Relaxed structures: GeSi4C5

One point defect at a time was put into GeSi4C5: Si-on-Ge antisite; C interstitial. The perfect cell has 50 atoms. Its lattice was held, and the atoms relaxed.

A neutral Si-on-Ge antisite in GeSi4C5 (I-4m2), 50-atom cell, relaxed in PBE (GPAW):
{"group": "I-4", "cell": {"a": 7.01, "c": 22.148}, "sites": [["C", "2c", 0, 0.5, 0.25], ["C", "4f", 0, 0.5, 0.0542], ["C", "4f", 0, 0.5, 0.651], ["C", "8g", 0.0962, 0.8078, 0.9478], ["C", "8g", 0.0986, 0.7994, 0.5541], ["C", "8g", 0.1, 0.7999, 0.7499], ["C", "8g", 0.1002, 0.8001, 0.1516], ["C", "8g", 0.1009, 0.7996, 0.3487], ["Ge", "8g", 0.1024, 0.3005, 0.4999], ["Si", "2a", 0, 0, 0], ["Si", "4e", 0, 0, 0.2009], ["Si", "4e", 0, 0, 0.3976], ["Si", "8g", 0.099, 0.2986, 0.102], ["Si", "8g", 0.0997, 0.3002, 0.2993], ["Si", "8g", 0.0997, 0.2987, 0.8981], ["Si", "8g", 0.0998, 0.3002, 0.7006]]}

A neutral C interstitial in GeSi4C5 (I-4m2), 50-atom cell, spin-polarized, relaxed in PBE (GPAW):
51
Lattice="2.2167 0 6.6501 6.6501 0 -2.2167 2.2167 11.0742 -4.4334" pbc="T T T"
C 6.672 8.949 -4.464
C 4.432 11.063 -4.464
Ge 7.761 5.556 -3.332
Si 5.55 7.922 -3.343
Si 3.331 10.023 -3.341
Si 7.77 10.023 -3.345
C 6.657 2.122 -2.308
C 6.671 6.849 -2.301
C 4.463 4.368 -2.21
C 2.225 6.755 -2.235
C 4.429 8.949 -2.222
C 8.863 8.953 -2.243
C 6.669 11.063 -2.222
Si 7.859 3.065 -1.212
Ge 5.44 5.79 -1.23
Si 5.54 1.086 -1.141
Si 3.338 3.274 -1.116
Si 3.294 7.876 -1.129
Si 7.781 7.861 -1.138
Si 5.551 9.993 -1.122
Si 9.984 10.008 -1.126
C 6.659 0.037 -0.018
C 4.374 2.109 -0.023
C 6.659 3.691 -0.018
C 2.208 4.337 0.002
C 6.659 5.047 -0.018
C 4.364 6.844 -0.004
C 8.954 6.844 -0.032
C 6.659 8.906 -0.018
C 4.448 11.064 -0.028
C 8.869 11.064 -0.007
Si 3.334 1.017 1.09
Si 7.777 1.086 1.105
Ge 3.334 5.555 1.09
Si 5.537 7.861 1.102
Si 10.024 7.876 1.093
Si 7.767 9.993 1.086
Si 5.459 3.065 1.176
Ge 7.878 5.79 1.194
C 2.293 2.109 2.204
C 4.459 4.337 2.179
C 8.854 4.368 2.174
C 4.454 8.953 2.207
C 6.66 2.122 2.272
C 6.647 6.849 2.265
Si 5.546 1.064 3.345
Si 3.33 3.274 3.297
Si 7.767 3.281 3.307
Ge 5.557 5.556 3.297
C 4.442 2.194 4.416
Si 3.338 1.064 5.486
